Monoclinic Cs4BiNbBr4Cl8 from first principles

This crystal was modelled from Cs4BiNbI12 (R-3m; itself made from Cs2SnI6 by substitution) by replacing I by Br, then replacing 66.7% of the Br by Cl in an ordered pattern.

How was it computed?
Our DFT code relaxed the cell in PBE, with our DFT code's soft PAW datasets, plane waves to 420 eV, Gaussian smearing of 0.02 eV. That geometry also served for the hybrid HSE06@PBE (GPAW).

Computing times, on virtual CPUs of a shared Intel Xeon (Granite Rapids) server
Method | k-points | One run
PBE (our DFT code) | 3×3×3 | 2.8 min on 1 CPU
r2SCAN (our DFT code) | 3×3×3 | 68 s on 2 CPUs
HSE06@PBE (GPAW) | 2×2×2 | not given
One run is the wall time to compute the 18-atom cell from scratch, at fixed geometry with those k-points, plus any analysis of its bands, orbitals and charges, which differs between methods.

Spin-orbit coupling is left out of the properties listed below, though the crystal holds Bi. The formation energy's elemental references include the Br2 molecule.

What does the calculation predict?
Property | Method and value
Band gap (eV) | PBE gives 0.53, HSE06@PBE gives 1.73
Formation energy (eV/atom) | PBE gives −1.562
Volume per atom (Å³) | PBE gives 38.98
Harmonic-mean hole mass (m_e) | PBE gives 2.60

In PBE the gap is indirect; the valence edge is mainly Br p and Cl p; the conduction edge is mainly Nb d. r2SCAN in our DFT code disagrees on the volume per atom, giving 34.96 Å³.

What is known of its stability?
At 0 K, the machine-learned potential MACE-MPA-0 finds a vibration that is very soft or unstable.

Where are the atoms?
The crystal is monoclinic (C2/m). Its primitive cell in extended XYZ format, in Å:
18
Lattice="-3.938 6.8208 0 3.9547 6.8305 -0.0498 -3.8675 -2.2329 -12.991" pbc="T T T"
Nb 0 0 0
Cl -1.531 5.606 -11.624
Cl -1.977 1.202 -8.105
Cl -3.886 4.508 -8.105
Cl -3.787 9.513 -11.624
Cl -1.874 10.217 -4.936
Cl -2.319 5.813 -1.417
Cl -0.064 1.906 -1.417
Cl 0.035 6.91 -4.936
Br -1.936 7.977 -8.299
Br -5.931 5.67 -11.632
Br 2.081 5.748 -1.409
Br -1.915 3.441 -4.741
Cs -3.726 2.396 -10.858
Cs 0.089 4.599 -7.674
Cs -3.94 6.82 -5.367
Cs -0.125 9.022 -2.183
Bi -3.903 2.294 -6.496